Relaxed structures: PNO2F6

In PNO2F6, every F atom was replaced by H, Cl or Br. Each began in the structure of PNO2F6, and the atoms and the lattice relaxed within its symmetry.

PNO2F6 (C2/m), relaxed in rVV10 (our DFT code) (doubtful):
{"group": "C2/m", "cell": {"a": 8.68, "b": 5.615, "c": 4.876, "beta": 91.08}, "sites": [["F", "4i", 0.116, 0, 0.7389], ["F", "8j", 0.1057, 0.2084, 0.1505], ["N", "2d", 0, 0.5, 0.5], ["O", "4i", 0.1181, 0.5, 0.6023], ["P", "2a", 0, 0, 0]]}

PNO2F6 (C2/m), relaxed in LDA (VASP):
{"group": "C2/m", "cell": {"a": 8.359, "b": 5.436, "c": 4.658, "beta": 90.52}, "sites": [["F", "4i", 0.119, 0, 0.7299], ["F", "8j", 0.1076, 0.2116, 0.1536], ["N", "2d", 0, 0.5, 0.5], ["O", "4i", 0.1212, 0.5, 0.6101], ["P", "2a", 0, 0, 0]]}

PNO2F6 (C2/m), relaxed in r2SCAN+D3(BJ) (our DFT code):
{"group": "C2/m", "cell": {"a": 8.692, "b": 5.551, "c": 4.836, "beta": 91.0}, "sites": [["F", "4i", 0.114, 0, 0.7413], ["F", "8j", 0.1035, 0.207, 0.1491], ["N", "2d", 0, 0.5, 0.5], ["O", "4i", 0.1162, 0.5, 0.6016], ["P", "2a", 0, 0, 0]]}

PNO2F6 (C2/m), relaxed in HSE06+D3(BJ) (our DFT code):
{"group": "C2/m", "cell": {"a": 8.867, "b": 5.671, "c": 4.94, "beta": 90.78}, "sites": [["F", "4i", 0.118, 0, 0.7573], ["F", "8j", 0.0972, 0.2018, 0.1534], ["N", "2d", 0, 0.5, 0.5], ["O", "4i", 0.1139, 0.5, 0.5937], ["P", "2a", 0, 0, 0]]}

PNO2F6 (C2/m), relaxed in optB88-vdW (SIESTA):
{"group": "C2/m", "cell": {"a": 8.436, "b": 5.339, "c": 4.777, "beta": 92.57}, "sites": [["F", "4i", 0.112, 0, 0.7245], ["F", "8j", 0.1141, 0.2206, 0.1483], ["N", "2d", 0, 0.5, 0.5], ["O", "4i", 0.1242, 0.5, 0.6128], ["P", "2a", 0, 0, 0]]}

PNO2H6 (C2/m), unstable to distortion according to a learned potential, relaxed in rVV10 (our DFT code):
{"group": "C2/m", "cell": {"a": 7.49, "b": 5.294, "c": 4.54, "beta": 102.1}, "sites": [["H", "4i", 0.0137, 0, 0.3414], ["H", "8j", 0.1481, 0.199, 0.0255], ["N", "2d", 0, 0.5, 0.5], ["O", "4i", 0.1406, 0.5, 0.4191], ["P", "2a", 0, 0, 0]]}

PNO2H6 (C2/m), unstable to distortion according to a learned potential, relaxed in LDA (VASP):
{"group": "C2/m", "cell": {"a": 7.08, "b": 5.044, "c": 4.338, "beta": 99.4}, "sites": [["H", "4i", 0.0092, 0, 0.3655], ["H", "8j", 0.1647, 0.2077, 0.0159], ["N", "2d", 0, 0.5, 0.5], ["O", "4i", 0.1563, 0.5, 0.432], ["P", "2a", 0, 0, 0]]}

PNO2H6 (C2/m), unstable to distortion according to a learned potential, relaxed in optB88-vdW (SIESTA):
{"group": "C2/m", "cell": {"a": 7.347, "b": 5.284, "c": 4.446, "beta": 100.33}, "sites": [["H", "4i", 0.0104, 0, 0.3553], ["H", "8j", 0.1537, 0.2006, 0.021], ["N", "2d", 0, 0.5, 0.5], ["O", "4i", 0.1506, 0.5, 0.4227], ["P", "2a", 0, 0, 0]]}

PNO2Cl6 (C2/m), unstable to distortion according to a learned potential, relaxed in rVV10 (our DFT code):
{"group": "C2/m", "cell": {"a": 10.824, "b": 6.654, "c": 5.918, "beta": 98.42}, "sites": [["Cl", "4i", 0.1128, 0, 0.724], ["Cl", "8j", 0.1233, 0.2331, 0.1736], ["N", "2d", 0, 0.5, 0.5], ["O", "4i", 0.0917, 0.5, 0.622], ["P", "2a", 0, 0, 0]]}

PNO2Cl6 (C2/m), unstable to distortion according to a learned potential, relaxed in LDA (VASP):
{"group": "C2/m", "cell": {"a": 10.432, "b": 6.443, "c": 5.698, "beta": 95.94}, "sites": [["Cl", "4i", 0.1165, 0, 0.7134], ["Cl", "8j", 0.1232, 0.2349, 0.1688], ["N", "2d", 0, 0.5, 0.5], ["O", "4i", 0.0944, 0.5, 0.6197], ["P", "2a", 0, 0, 0]]}

PNO2Cl6 (C2/m), unstable to distortion according to a learned potential, relaxed in r2SCAN+D3(BJ) (our DFT code):
{"group": "C2/m", "cell": {"a": 11.015, "b": 6.616, "c": 5.93, "beta": 99.28}, "sites": [["Cl", "4i", 0.109, 0, 0.7326], ["Cl", "8j", 0.1194, 0.2311, 0.1744], ["N", "2d", 0, 0.5, 0.5], ["O", "4i", 0.0893, 0.5, 0.6209], ["P", "2a", 0, 0, 0]]}

PNO2Cl6 (C2/m), unstable to distortion according to a learned potential, relaxed in optB88-vdW (SIESTA):
{"group": "C2/m", "cell": {"a": 10.503, "b": 6.547, "c": 5.701, "beta": 98.4}, "sites": [["Cl", "4i", 0.116, 0, 0.7092], ["Cl", "8j", 0.129, 0.2377, 0.1771], ["N", "2d", 0, 0.5, 0.5], ["O", "4i", 0.0952, 0.5, 0.6356], ["P", "2a", 0, 0, 0]]}

PNO2Br6 (C2/m), unstable to distortion according to a learned potential, relaxed in rVV10 (our DFT code):
{"group": "C2/m", "cell": {"a": 11.16, "b": 7.179, "c": 6.274, "beta": 98.45}, "sites": [["Br", "4i", 0.1236, 0, 0.7061], ["Br", "8j", 0.1325, 0.2379, 0.179], ["N", "2d", 0, 0.5, 0.5], ["O", "4i", 0.0875, 0.5, 0.6206], ["P", "2a", 0, 0, 0]]}

PNO2Br6 (C2/m), unstable to distortion according to a learned potential, relaxed in LDA (VASP):
{"group": "C2/m", "cell": {"a": 10.758, "b": 6.971, "c": 6.035, "beta": 97.81}, "sites": [["Br", "4i", 0.1253, 0, 0.7032], ["Br", "8j", 0.1331, 0.238, 0.1791], ["N", "2d", 0, 0.5, 0.5], ["O", "4i", 0.0905, 0.5, 0.6237], ["P", "2a", 0, 0, 0]]}

PNO2Br6 (C2/m), unstable to distortion according to a learned potential, relaxed in r2SCAN+D3(BJ) (our DFT code):
{"group": "C2/m", "cell": {"a": 11.425, "b": 7.069, "c": 6.284, "beta": 97.0}, "sites": [["Br", "4i", 0.1174, 0, 0.7145], ["Br", "8j", 0.125, 0.236, 0.1717], ["N", "2d", 0, 0.5, 0.5], ["O", "4i", 0.0847, 0.5, 0.6111], ["P", "2a", 0, 0, 0]]}

PNO2Br6 (C2/m), unstable to distortion according to a learned potential, relaxed in HSE06+D3(BJ) (our DFT code):
{"group": "C2/m", "cell": {"a": 11.438, "b": 7.025, "c": 6.267, "beta": 97.2}, "sites": [["Br", "4i", 0.1148, 0, 0.7175], ["Br", "8j", 0.124, 0.2348, 0.17], ["N", "2d", 0, 0.5, 0.5], ["O", "4i", 0.0837, 0.5, 0.6105], ["P", "2a", 0, 0, 0]]}

PNO2Br6 (C2/m), unstable to distortion according to a learned potential, relaxed in optB88-vdW (SIESTA):
{"group": "C2/m", "cell": {"a": 10.992, "b": 7.038, "c": 6.064, "beta": 99.06}, "sites": [["Br", "4i", 0.1235, 0, 0.6926], ["Br", "8j", 0.1368, 0.2427, 0.1814], ["N", "2d", 0, 0.5, 0.5], ["O", "4i", 0.0901, 0.5, 0.6348], ["P", "2a", 0, 0, 0]]}
